Relaxed structures: Co2Pd2Cu3

A uniaxial stress strained Co2Pd2Cu3 along [100]. Positive strain is tensile. Indices refer to the conventional cell of the ordered crystal (Imm2). The atoms and the rest of the lattice relaxed, so that the only stress is the imposed one.

Co2Pd2Cu3 (Imm2), spin-polarized, relaxed in r2SCAN:
{"group": "Imm2", "cell": {"a": 2.672, "b": 3.58, "c": 18.463}, "sites": [["Co", "2a", 0, 0, 0.7131], ["Co", "2a", 0, 0, 0.9969], ["Cu", "2a", 0, 0, 0.1445], ["Cu", "2a", 0, 0, 0.4279], ["Cu", "2a", 0, 0, 0.8618], ["Pd", "2a", 0, 0, 0.2857], ["Pd", "2a", 0, 0, 0.5699]]}

Co2Pd2Cu3 (Imm2), -1% uniaxial strain along [100], spin-polarized, relaxed in PBEsol:
{"group": "Imm2", "cell": {"a": 2.589, "b": 3.616, "c": 18.099}, "sites": [["Co", "2a", 0, 0, 0.7134], ["Co", "2a", 0, 0, 0.9984], ["Cu", "2a", 0, 0, 0.144], ["Cu", "2a", 0, 0, 0.4286], ["Cu", "2a", 0, 0, 0.8612], ["Pd", "2a", 0, 0, 0.2847], ["Pd", "2a", 0, 0, 0.5697]]}

Co2Pd2Cu3 (Imm2), -1% uniaxial strain along [100], spin-polarized, relaxed in r2SCAN:
{"group": "Imm2", "cell": {"a": 2.635, "b": 3.632, "c": 18.327}, "sites": [["Co", "2a", 0, 0, 0.7125], ["Co", "2a", 0, 0, 0.9978], ["Cu", "2a", 0, 0, 0.144], ["Cu", "2a", 0, 0, 0.4279], ["Cu", "2a", 0, 0, 0.8621], ["Pd", "2a", 0, 0, 0.2859], ["Pd", "2a", 0, 0, 0.5698]]}

Co2Pd2Cu3 (Imm2), +1% uniaxial strain along [100], spin-polarized, relaxed in PBEsol:
{"group": "Imm2", "cell": {"a": 2.641, "b": 3.562, "c": 18.127}, "sites": [["Co", "2a", 0, 0, 0.7133], ["Co", "2a", 0, 0, 0.9984], ["Cu", "2a", 0, 0, 0.1441], ["Cu", "2a", 0, 0, 0.4286], ["Cu", "2a", 0, 0, 0.8612], ["Pd", "2a", 0, 0, 0.2848], ["Pd", "2a", 0, 0, 0.5697]]}

Co2Pd2Cu3 (Imm2), +1% uniaxial strain along [100], spin-polarized, relaxed in r2SCAN:
{"group": "Imm2", "cell": {"a": 2.688, "b": 3.561, "c": 18.477}, "sites": [["Co", "2a", 0, 0, 0.7131], ["Co", "2a", 0, 0, 0.9969], ["Cu", "2a", 0, 0, 0.1445], ["Cu", "2a", 0, 0, 0.4279], ["Cu", "2a", 0, 0, 0.8619], ["Pd", "2a", 0, 0, 0.2857], ["Pd", "2a", 0, 0, 0.5699]]}

Co2Pd2Cu3 (Imm2), +2% uniaxial strain along [100], spin-polarized, relaxed in PBEsol:
{"group": "Imm2", "cell": {"a": 2.667, "b": 3.535, "c": 18.145}, "sites": [["Co", "2a", 0, 0, 0.7132], ["Co", "2a", 0, 0, 0.9983], ["Cu", "2a", 0, 0, 0.1442], ["Cu", "2a", 0, 0, 0.4286], ["Cu", "2a", 0, 0, 0.8613], ["Pd", "2a", 0, 0, 0.2848], ["Pd", "2a", 0, 0, 0.5697]]}

Co2Pd2Cu3 (Imm2), +2% uniaxial strain along [100], spin-polarized, relaxed in r2SCAN:
{"group": "Imm2", "cell": {"a": 2.715, "b": 3.531, "c": 18.503}, "sites": [["Co", "2a", 0, 0, 0.7131], ["Co", "2a", 0, 0, 0.9967], ["Cu", "2a", 0, 0, 0.1446], ["Cu", "2a", 0, 0, 0.4279], ["Cu", "2a", 0, 0, 0.8619], ["Pd", "2a", 0, 0, 0.2858], ["Pd", "2a", 0, 0, 0.57]]}

Co2Pd2Cu3 (Imm2), +2% uniaxial strain along [100], other dimensions held, spin-polarized, relaxed in PBEsol:
{"group": "Imm2", "cell": {"a": 2.667, "b": 3.589, "c": 18.112}, "sites": [["Co", "2a", 0, 0, 0.7135], ["Co", "2a", 0, 0, 0.9986], ["Cu", "2a", 0, 0, 0.1439], ["Cu", "2a", 0, 0, 0.4285], ["Cu", "2a", 0, 0, 0.8611], ["Pd", "2a", 0, 0, 0.2847], ["Pd", "2a", 0, 0, 0.5697]]}

Co2Pd2Cu3 (Imm2), +2% uniaxial strain along [100], other dimensions held, spin-polarized, relaxed in r2SCAN:
{"group": "Imm2", "cell": {"a": 2.715, "b": 3.618, "c": 18.285}, "sites": [["Co", "2a", 0, 0, 0.7137], ["Co", "2a", 0, 0, 0.9972], ["Cu", "2a", 0, 0, 0.1439], ["Cu", "2a", 0, 0, 0.4279], ["Cu", "2a", 0, 0, 0.8615], ["Pd", "2a", 0, 0, 0.2856], ["Pd", "2a", 0, 0, 0.5701]]}
